Relaxed structures: In4PAs2Sb

One point defect at a time was put into In4PAs2Sb: In vacancy (next to 3 As and 1 Sb); Sb-on-In antisite (next to 1 As, 1 P and 2 Sb); Sb interstitial. The perfect cell has 32 atoms. Its lattice was held, and the atoms relaxed.

A neutral In vacancy (next to 3 As and 1 Sb) in In4PAs2Sb (Pm), 32-atom cell, relaxed in PBEsol (VASP):
31
Lattice="5.0284 0 7.1002 -2.5103 8.6849 7.0974 -2.5103 -8.6849 7.0974" pbc="T T T"
As 0.14 0 2.71
In -1.197 -2.133 3.702
In -1.197 2.133 3.702
Sb 2.6 0 3.964
P -1.338 -6.492 6.246
P -1.338 6.492 6.246
P -1.204 -2.123 6.306
P -1.204 2.123 6.306
In 4.939 0 7.05
In -2.398 -4.296 7.145
In -2.421 0 7.148
In -2.398 4.296 7.145
In 1.216 -1.525 7.183
In 1.216 1.525 7.183
As -2.501 -4.351 9.817
As 1.329 -2.152 9.823
As -2.476 0 9.821
As 1.329 2.152 9.823
As -2.501 4.351 9.817
As 1.241 -6.552 9.855
As 1.241 6.552 9.855
In -0.003 -4.313 10.692
In -3.727 -2.172 10.747
In 0.038 0 10.676
In -3.727 2.172 10.747
In -0.003 4.313 10.692
Sb -0.058 0 13.438
Sb -0.074 -4.623 13.482
Sb -0.074 4.623 13.482
In -1.466 -2.268 14.284
In -1.466 2.268 14.284

A neutral Sb-on-In antisite (next to 1 As, 1 P and 2 Sb) in In4PAs2Sb (Pm), 32-atom cell, spin-polarized, relaxed in PBEsol (VASP):
32
Lattice="5.0284 0 7.1002 -2.5103 8.6849 7.0974 -2.5103 -8.6849 7.0974" pbc="T T T"
As 0.015 -0.018 2.651
In -1.215 -2.187 3.586
In -1.163 2.171 3.556
P -1.471 2.171 6.101
P -1.281 -2.16 6.19
Sb 2.558 -0.003 6.221
P -1.281 6.502 6.19
In -2.324 -4.355 7.106
In -2.42 -0.023 7.087
In -2.42 4.365 7.087
In 1.073 -2.14 7.17
Sb 1.003 2.171 7.174
As -2.495 -4.325 9.748
As -2.493 0.007 9.739
As -2.493 4.336 9.739
As 1.286 -2.173 9.788
As 1.331 2.171 9.879
In 0.009 -4.359 10.54
In 0.004 -0.012 10.572
In 0.004 4.355 10.572
In -3.726 -2.155 10.683
In -3.72 2.171 10.678
Sb 0.048 -4.34 13.318
Sb -0.024 -0.037 13.328
P -3.761 2.171 13.286
Sb -0.024 4.379 13.328
In -4.835 0.012 14.203
In -1.389 2.171 14.239
In -1.437 -2.202 14.268
As -1.224 -2.17 16.886
As -1.211 2.171 16.863
In -2.501 0.016 17.637

A neutral Sb interstitial in In4PAs2Sb (Pm), 32-atom cell, relaxed in PBEsol (VASP):
33
Lattice="5.0284 0 7.1002 -2.5103 8.6849 7.0974 -2.5103 -8.6849 7.0974" pbc="T T T"
As 0.119 -0.026 2.596
In -1.14 -2.196 3.428
In -1.14 2.144 3.428
P -0.968 -2.234 6.022
P -0.967 2.181 6.022
Sb 2.585 -0.026 6.144
P -1.398 -6.41 6.336
P -1.398 6.357 6.337
In 1.4 -2.351 7.001
In 1.4 2.298 7.002
In -2.349 -4.153 7.109
In -2.349 4.098 7.109
Sb -1.635 -0.027 7.182
In 0.006 -0.026 9.548
As 1.396 -2.243 9.616
As 1.395 2.191 9.617
As -2.462 -4.292 9.735
As -2.461 4.241 9.735
In 0.059 -4.342 10.453
In 0.06 4.291 10.454
In -3.751 -2.291 10.892
As -2.289 -0.026 10.892
In -3.749 2.24 10.891
Sb -0.193 -0.027 12.841
Sb 0.12 -4.138 13.195
Sb 0.12 4.084 13.195
In -1.498 -2.105 14.148
In -1.498 2.051 14.146
In -4.879 -0.027 14.166
In 0.762 -0.027 15.685
As -1.157 -2.214 16.789
As -1.156 2.163 16.788
In -2.401 -0.024 17.597
